Relaxed structures: Ge4Si3C

In Ge4Si3C, a fraction x of the Si atoms was replaced by Sn. Every composition used one cell of 8 atoms with 3 of these sites, and the atoms and the lattice relaxed.

Ge4Si3C (Pm), relaxed in LDA (VASP):
{"group": "Pm", "cell": {"a": 6.463, "b": 3.705, "c": 6.492, "beta": 109.01}, "sites": [["C", "1b", 0.9955, 0.5, 0.4943], ["Ge", "1a", 0.4955, 0, 0.4886], ["Ge", "1a", 0.6288, 0, 0.8706], ["Ge", "1b", 0.1077, 0.5, 0.8386], ["Ge", "1b", 0.4998, 0.5, 0.0122], ["Si", "1a", 0.0026, 0, 0.0075], ["Si", "1a", 0.096, 0, 0.3951], ["Si", "1b", 0.6741, 0.5, 0.3932]]}

Ge4Si3C (Pm), relaxed in r2SCAN+SOC (our DFT code):
{"group": "Pm", "cell": {"a": 6.498, "b": 3.73, "c": 6.526, "beta": 109.35}, "sites": [["C", "1b", 0.9945, 0.5, 0.4948], ["Ge", "1a", 0.4991, 0, 0.4925], ["Ge", "1a", 0.6275, 0, 0.8731], ["Ge", "1b", 0.1082, 0.5, 0.8406], ["Ge", "1b", 0.5003, 0.5, 0.0106], ["Si", "1a", 0.0002, 0, 0.0038], ["Si", "1a", 0.0998, 0, 0.3924], ["Si", "1b", 0.6705, 0.5, 0.3922]]}

Ge4SnSi2C (Pm), relaxed in r2SCAN (our DFT code):
{"group": "Pm", "cell": {"a": 6.593, "b": 3.834, "c": 6.792, "beta": 109.44}, "sites": [["C", "1b", 0.9914, 0.5, 0.4934], ["Ge", "1a", 0.499, 0, 0.4954], ["Ge", "1a", 0.6126, 0, 0.8655], ["Ge", "1b", 0.115, 0.5, 0.8174], ["Ge", "1b", 0.5024, 0.5, 0.0082], ["Si", "1a", 0.1008, 0, 0.4133], ["Si", "1b", 0.6658, 0.5, 0.3913], ["Sn", "1a", 0.0129, 0, 0.0154]]}

Ge4SnSi2C (Pm), relaxed in PBEsol (our DFT code):
{"group": "Pm", "cell": {"a": 6.513, "b": 3.812, "c": 6.801, "beta": 108.9}, "sites": [["C", "1b", 0.9906, 0.5, 0.491], ["Ge", "1a", 0.4953, 0, 0.4928], ["Ge", "1a", 0.6144, 0, 0.8624], ["Ge", "1b", 0.114, 0.5, 0.8119], ["Ge", "1b", 0.5044, 0.5, 0.0106], ["Si", "1a", 0.0956, 0, 0.4184], ["Si", "1b", 0.6662, 0.5, 0.3909], ["Sn", "1a", 0.0195, 0, 0.022]]}

Ge4SnSi2C (Pm), relaxed in LDA (VASP):
{"group": "Pm", "cell": {"a": 6.493, "b": 3.802, "c": 6.783, "beta": 108.92}, "sites": [["C", "1b", 0.9896, 0.5, 0.4905], ["Ge", "1a", 0.4947, 0, 0.4928], ["Ge", "1a", 0.6155, 0, 0.8625], ["Ge", "1b", 0.1143, 0.5, 0.8125], ["Ge", "1b", 0.5048, 0.5, 0.0103], ["Si", "1a", 0.0947, 0, 0.4187], ["Si", "1b", 0.6659, 0.5, 0.3908], ["Sn", "1a", 0.0205, 0, 0.022]]}

Ge4SnSi2C (Pm), relaxed in r2SCAN+SOC (our DFT code):
{"group": "Pm", "cell": {"a": 6.594, "b": 3.833, "c": 6.792, "beta": 109.46}, "sites": [["C", "1b", 0.9915, 0.5, 0.4936], ["Ge", "1a", 0.4991, 0, 0.4955], ["Ge", "1a", 0.6124, 0, 0.8656], ["Ge", "1b", 0.1151, 0.5, 0.8177], ["Ge", "1b", 0.5025, 0.5, 0.0083], ["Si", "1a", 0.101, 0, 0.413], ["Si", "1b", 0.6659, 0.5, 0.3913], ["Sn", "1a", 0.0125, 0, 0.0151]]}

Ge4SnSi2C (Pm), relaxed in HSE06 (our DFT code):
{"group": "Pm", "cell": {"a": 6.601, "b": 3.825, "c": 6.788, "beta": 109.51}, "sites": [["C", "1b", 0.992, 0.5, 0.4939], ["Ge", "1a", 0.4997, 0, 0.4958], ["Ge", "1a", 0.6121, 0, 0.8661], ["Ge", "1b", 0.1149, 0.5, 0.8175], ["Ge", "1b", 0.5019, 0.5, 0.0089], ["Si", "1a", 0.1011, 0, 0.4121], ["Si", "1b", 0.667, 0.5, 0.3917], ["Sn", "1a", 0.0113, 0, 0.014]]}

Ge4Sn2SiC (Pm), relaxed in r2SCAN (our DFT code):
{"group": "Pm", "cell": {"a": 6.899, "b": 3.898, "c": 6.95, "beta": 109.64}, "sites": [["C", "1b", 0.0163, 0.5, 0.5046], ["Ge", "1a", 0.4776, 0, 0.5072], ["Ge", "1a", 0.6186, 0, 0.8675], ["Ge", "1b", 0.1203, 0.5, 0.8207], ["Ge", "1b", 0.4925, 0.5, 0.9863], ["Si", "1a", 0.1052, 0, 0.4151], ["Sn", "1a", 0.0104, 0, 0.0118], ["Sn", "1b", 0.6592, 0.5, 0.3868]]}

Ge4Sn2SiC (Pm), relaxed in PBEsol (our DFT code):
{"group": "Pm", "cell": {"a": 6.878, "b": 3.862, "c": 6.942, "beta": 109.51}, "sites": [["C", "1b", 0.0161, 0.5, 0.5031], ["Ge", "1a", 0.4727, 0, 0.5047], ["Ge", "1a", 0.6225, 0, 0.8649], ["Ge", "1b", 0.1204, 0.5, 0.8179], ["Ge", "1b", 0.4932, 0.5, 0.9853], ["Si", "1a", 0.0994, 0, 0.4206], ["Sn", "1a", 0.0152, 0, 0.0183], ["Sn", "1b", 0.6605, 0.5, 0.3852]]}

Ge4Sn2SiC (Pm), relaxed in LDA (VASP):
{"group": "Pm", "cell": {"a": 6.846, "b": 3.854, "c": 6.913, "beta": 109.43}, "sites": [["C", "1b", 0.0159, 0.5, 0.5027], ["Ge", "1a", 0.4728, 0, 0.5042], ["Ge", "1a", 0.6229, 0, 0.8648], ["Ge", "1b", 0.1203, 0.5, 0.8187], ["Ge", "1b", 0.4936, 0.5, 0.9856], ["Si", "1a", 0.099, 0, 0.4206], ["Sn", "1a", 0.0156, 0, 0.0181], ["Sn", "1b", 0.66, 0.5, 0.3852]]}

Ge4Sn2SiC (Pm), relaxed in HSE06 (our DFT code):
{"group": "Pm", "cell": {"a": 6.902, "b": 3.888, "c": 6.943, "beta": 109.68}, "sites": [["C", "1b", 0.0152, 0.5, 0.5044], ["Ge", "1a", 0.4785, 0, 0.5074], ["Ge", "1a", 0.6188, 0, 0.8682], ["Ge", "1b", 0.1203, 0.5, 0.8205], ["Ge", "1b", 0.4924, 0.5, 0.9871], ["Si", "1a", 0.1054, 0, 0.4143], ["Sn", "1a", 0.0094, 0, 0.0108], ["Sn", "1b", 0.6601, 0.5, 0.3874]]}

Ge4Sn3C (Pm), relaxed in r2SCAN (our DFT code):
{"group": "Pm", "cell": {"a": 7.065, "b": 4.047, "c": 7.108, "beta": 109.98}, "sites": [["C", "1b", 0.0047, 0.5, 0.5159], ["Ge", "1a", 0.5042, 0, 0.5159], ["Ge", "1a", 0.6148, 0, 0.8725], ["Ge", "1b", 0.1159, 0.5, 0.822], ["Ge", "1b", 0.4915, 0.5, 0.9856], ["Sn", "1a", 0.0008, 0, 0.9885], ["Sn", "1a", 0.1084, 0, 0.4098], ["Sn", "1b", 0.6597, 0.5, 0.3899]]}

Ge4Sn3C (Pm), relaxed in PBEsol (our DFT code):
{"group": "Pm", "cell": {"a": 7.046, "b": 4.032, "c": 7.095, "beta": 109.99}, "sites": [["C", "1b", 0.004, 0.5, 0.5148], ["Ge", "1a", 0.5031, 0, 0.5153], ["Ge", "1a", 0.6161, 0, 0.8728], ["Ge", "1b", 0.1155, 0.5, 0.8201], ["Ge", "1b", 0.4912, 0.5, 0.986], ["Sn", "1a", 0.003, 0, 0.9904], ["Sn", "1a", 0.1067, 0, 0.4112], ["Sn", "1b", 0.6604, 0.5, 0.3894]]}

Ge4Sn3C (Pm), relaxed in LDA (VASP):
{"group": "Pm", "cell": {"a": 7.015, "b": 4.014, "c": 7.064, "beta": 109.99}, "sites": [["C", "1b", 0.0037, 0.5, 0.5143], ["Ge", "1a", 0.5027, 0, 0.5149], ["Ge", "1a", 0.6166, 0, 0.873], ["Ge", "1b", 0.1158, 0.5, 0.8208], ["Ge", "1b", 0.4914, 0.5, 0.9863], ["Sn", "1a", 0.0034, 0, 0.9908], ["Sn", "1a", 0.1066, 0, 0.4108], ["Sn", "1b", 0.6599, 0.5, 0.3891]]}

Ge4Sn3C (Pm), relaxed in r2SCAN+SOC (our DFT code):
{"group": "Pm", "cell": {"a": 7.065, "b": 4.045, "c": 7.106, "beta": 109.98}, "sites": [["C", "1b", 0.0048, 0.5, 0.516], ["Ge", "1a", 0.5041, 0, 0.5157], ["Ge", "1a", 0.6148, 0, 0.8724], ["Ge", "1b", 0.116, 0.5, 0.8222], ["Ge", "1b", 0.4915, 0.5, 0.9856], ["Sn", "1a", 0.0005, 0, 0.9884], ["Sn", "1a", 0.1084, 0, 0.4098], ["Sn", "1b", 0.6599, 0.5, 0.3899]]}

Ge4Sn3C (Pm), relaxed in HSE06 (our DFT code):
{"group": "Pm", "cell": {"a": 7.062, "b": 4.04, "c": 7.092, "beta": 109.97}, "sites": [["C", "1b", 0.0045, 0.5, 0.5148], ["Ge", "1a", 0.5049, 0, 0.5162], ["Ge", "1a", 0.6147, 0, 0.8737], ["Ge", "1b", 0.1155, 0.5, 0.8218], ["Ge", "1b", 0.4911, 0.5, 0.9864], ["Sn", "1a", 0.1088, 0, 0.4091], ["Sn", "1a", 0.9997, 0, 0.9874], ["Sn", "1b", 0.661, 0.5, 0.3906]]}
